Relaxed structures: WP2

A uniaxial stress strained WP2 along [100]. Positive strain is tensile. The atoms and the rest of the lattice relaxed, so that the only stress is the imposed one.

WP2 (C2/m), -3% uniaxial strain along [100], relaxed in r2SCAN (our DFT code):
{"group": "C2/m", "cell": {"a": 8.228, "b": 3.2, "c": 7.494, "beta": 118.52}, "sites": [["P", "4i", 0.1006, 0.5, 0.901], ["P", "4i", 0.1408, 0, 0.5263], ["W", "4i", 0.1579, 0, 0.2066]]}

WP2 (C2/m), -3% uniaxial strain along [100], relaxed in PBEsol (our DFT code):
{"group": "C2/m", "cell": {"a": 8.202, "b": 3.16, "c": 7.472, "beta": 118.48}, "sites": [["P", "4i", 0.1019, 0.5, 0.9001], ["P", "4i", 0.1409, 0, 0.5258], ["W", "4i", 0.1576, 0, 0.2063]]}

WP2 (C2/m), -3% uniaxial strain along [100], relaxed in SG4 (VASP):
{"group": "C2/m", "cell": {"a": 8.192, "b": 3.146, "c": 7.47, "beta": 118.51}, "sites": [["P", "4i", 0.1025, 0.5, 0.9002], ["P", "4i", 0.1404, 0, 0.5251], ["W", "4i", 0.1576, 0, 0.2064]]}

WP2 (C2/m), -3% uniaxial strain along [100], relaxed in HSE06 (our DFT code):
{"group": "C2/m", "cell": {"a": 8.196, "b": 3.166, "c": 7.49, "beta": 118.71}, "sites": [["P", "4i", 0.1004, 0.5, 0.8996], ["P", "4i", 0.1399, 0, 0.5249], ["W", "4i", 0.1584, 0, 0.2071]]}

WP2 (C2/m), -3% uniaxial strain along [100], relaxed in HSEsol (our DFT code):
{"group": "C2/m", "cell": {"a": 8.158, "b": 3.142, "c": 7.455, "beta": 118.69}, "sites": [["P", "4i", 0.1011, 0.5, 0.8999], ["P", "4i", 0.14, 0, 0.5248], ["W", "4i", 0.1583, 0, 0.207]]}

WP2 (C2/m), -1.5% uniaxial strain along [100], relaxed in r2SCAN (our DFT code):
{"group": "C2/m", "cell": {"a": 8.355, "b": 3.194, "c": 7.485, "beta": 118.9}, "sites": [["P", "4i", 0.1003, 0.5, 0.9008], ["P", "4i", 0.1396, 0, 0.5257], ["W", "4i", 0.158, 0, 0.2066]]}

WP2 (C2/m), -1.5% uniaxial strain along [100], relaxed in SG4 (VASP):
{"group": "C2/m", "cell": {"a": 8.319, "b": 3.14, "c": 7.458, "beta": 118.89}, "sites": [["P", "4i", 0.1021, 0.5, 0.8996], ["P", "4i", 0.1391, 0, 0.5245], ["W", "4i", 0.1576, 0, 0.2063]]}

WP2 (C2/m), -1.5% uniaxial strain along [100], relaxed in HSE06 (our DFT code):
{"group": "C2/m", "cell": {"a": 8.323, "b": 3.159, "c": 7.48, "beta": 119.09}, "sites": [["P", "4i", 0.1002, 0.5, 0.8994], ["P", "4i", 0.1386, 0, 0.5241], ["W", "4i", 0.1585, 0, 0.2071]]}

WP2 (C2/m), -1.5% uniaxial strain along [100], relaxed in HSEsol (our DFT code):
{"group": "C2/m", "cell": {"a": 8.284, "b": 3.136, "c": 7.445, "beta": 119.08}, "sites": [["P", "4i", 0.1008, 0.5, 0.8997], ["P", "4i", 0.1387, 0, 0.524], ["W", "4i", 0.1584, 0, 0.2069]]}

WP2 (C2/m), +1.5% uniaxial strain along [100], relaxed in r2SCAN (our DFT code):
{"group": "C2/m", "cell": {"a": 8.61, "b": 3.186, "c": 7.468, "beta": 119.64}, "sites": [["P", "4i", 0.0997, 0.5, 0.9012], ["P", "4i", 0.1374, 0, 0.5247], ["W", "4i", 0.1581, 0, 0.2067]]}

WP2 (C2/m), +1.5% uniaxial strain along [100], relaxed in PBEsol (our DFT code):
{"group": "C2/m", "cell": {"a": 8.583, "b": 3.143, "c": 7.441, "beta": 119.59}, "sites": [["P", "4i", 0.1008, 0.5, 0.8994], ["P", "4i", 0.1376, 0, 0.5242], ["W", "4i", 0.1577, 0, 0.2062]]}

WP2 (C2/m), +1.5% uniaxial strain along [100], relaxed in SG4 (VASP):
{"group": "C2/m", "cell": {"a": 8.572, "b": 3.129, "c": 7.437, "beta": 119.63}, "sites": [["P", "4i", 0.1012, 0.5, 0.8989], ["P", "4i", 0.137, 0, 0.5234], ["W", "4i", 0.1578, 0, 0.2062]]}

WP2 (C2/m), +1.5% uniaxial strain along [100], relaxed in HSE06 (our DFT code):
{"group": "C2/m", "cell": {"a": 8.577, "b": 3.149, "c": 7.464, "beta": 119.83}, "sites": [["P", "4i", 0.0996, 0.5, 0.8996], ["P", "4i", 0.1362, 0, 0.523], ["W", "4i", 0.1587, 0, 0.2073]]}

WP2 (C2/m), +1.5% uniaxial strain along [100], relaxed in HSEsol (our DFT code):
{"group": "C2/m", "cell": {"a": 8.536, "b": 3.126, "c": 7.428, "beta": 119.83}, "sites": [["P", "4i", 0.1001, 0.5, 0.8997], ["P", "4i", 0.1363, 0, 0.5228], ["W", "4i", 0.1586, 0, 0.2071]]}

WP2 (C2/m), +3% uniaxial strain along [100], relaxed in r2SCAN (our DFT code):
{"group": "C2/m", "cell": {"a": 8.737, "b": 3.184, "c": 7.46, "beta": 120.01}, "sites": [["P", "4i", 0.0994, 0.5, 0.9018], ["P", "4i", 0.1364, 0, 0.5244], ["W", "4i", 0.1582, 0, 0.2068]]}

WP2 (C2/m), +3% uniaxial strain along [100], relaxed in PBEsol (our DFT code):
{"group": "C2/m", "cell": {"a": 8.71, "b": 3.139, "c": 7.432, "beta": 119.95}, "sites": [["P", "4i", 0.1004, 0.5, 0.8995], ["P", "4i", 0.1366, 0, 0.5239], ["W", "4i", 0.1578, 0, 0.2062]]}

WP2 (C2/m), +3% uniaxial strain along [100], relaxed in SG4 (VASP):
{"group": "C2/m", "cell": {"a": 8.699, "b": 3.125, "c": 7.429, "beta": 119.99}, "sites": [["P", "4i", 0.1008, 0.5, 0.8988], ["P", "4i", 0.136, 0, 0.5231], ["W", "4i", 0.1579, 0, 0.2062]]}

WP2 (C2/m), +3% uniaxial strain along [100], relaxed in HSE06 (our DFT code):
{"group": "C2/m", "cell": {"a": 8.703, "b": 3.145, "c": 7.46, "beta": 120.21}, "sites": [["P", "4i", 0.0992, 0.5, 0.9], ["P", "4i", 0.1351, 0, 0.5224], ["W", "4i", 0.1588, 0, 0.2075]]}

WP2 (C2/m), +3% uniaxial strain along [100], relaxed in HSEsol (our DFT code):
{"group": "C2/m", "cell": {"a": 8.662, "b": 3.122, "c": 7.424, "beta": 120.21}, "sites": [["P", "4i", 0.0997, 0.5, 0.8999], ["P", "4i", 0.1352, 0, 0.5222], ["W", "4i", 0.1588, 0, 0.2073]]}

WP2 (C2/m), +3% uniaxial strain along [100], other dimensions held, relaxed in r2SCAN (our DFT code):
{"group": "C2/m", "cell": {"a": 8.737, "b": 3.19, "c": 7.529, "beta": 120.0}, "sites": [["P", "4i", 0.0992, 0.5, 0.9021], ["P", "4i", 0.1369, 0, 0.5244], ["W", "4i", 0.1579, 0, 0.2072]]}

WP2 (C2/m), +3% uniaxial strain along [100], other dimensions held, relaxed in PBEsol (our DFT code):
{"group": "C2/m", "cell": {"a": 8.71, "b": 3.148, "c": 7.504, "beta": 119.95}, "sites": [["P", "4i", 0.1004, 0.5, 0.9002], ["P", "4i", 0.1371, 0, 0.5238], ["W", "4i", 0.1576, 0, 0.2065]]}

WP2 (C2/m), +3% uniaxial strain along [100], other dimensions held, relaxed in SG4 (VASP):
{"group": "C2/m", "cell": {"a": 8.699, "b": 3.134, "c": 7.5, "beta": 119.98}, "sites": [["P", "4i", 0.1008, 0.5, 0.8996], ["P", "4i", 0.1365, 0, 0.523], ["W", "4i", 0.1577, 0, 0.2066]]}

WP2 (C2/m), +3% uniaxial strain along [100], other dimensions held, relaxed in HSE06 (our DFT code):
{"group": "C2/m", "cell": {"a": 8.703, "b": 3.154, "c": 7.524, "beta": 120.16}, "sites": [["P", "4i", 0.099, 0.5, 0.9004], ["P", "4i", 0.1357, 0, 0.5226], ["W", "4i", 0.1585, 0, 0.2078]]}

WP2 (C2/m), +3% uniaxial strain along [100], other dimensions held, relaxed in HSEsol (our DFT code):
{"group": "C2/m", "cell": {"a": 8.662, "b": 3.131, "c": 7.49, "beta": 120.15}, "sites": [["P", "4i", 0.0996, 0.5, 0.9004], ["P", "4i", 0.1358, 0, 0.5225], ["W", "4i", 0.1585, 0, 0.2075]]}
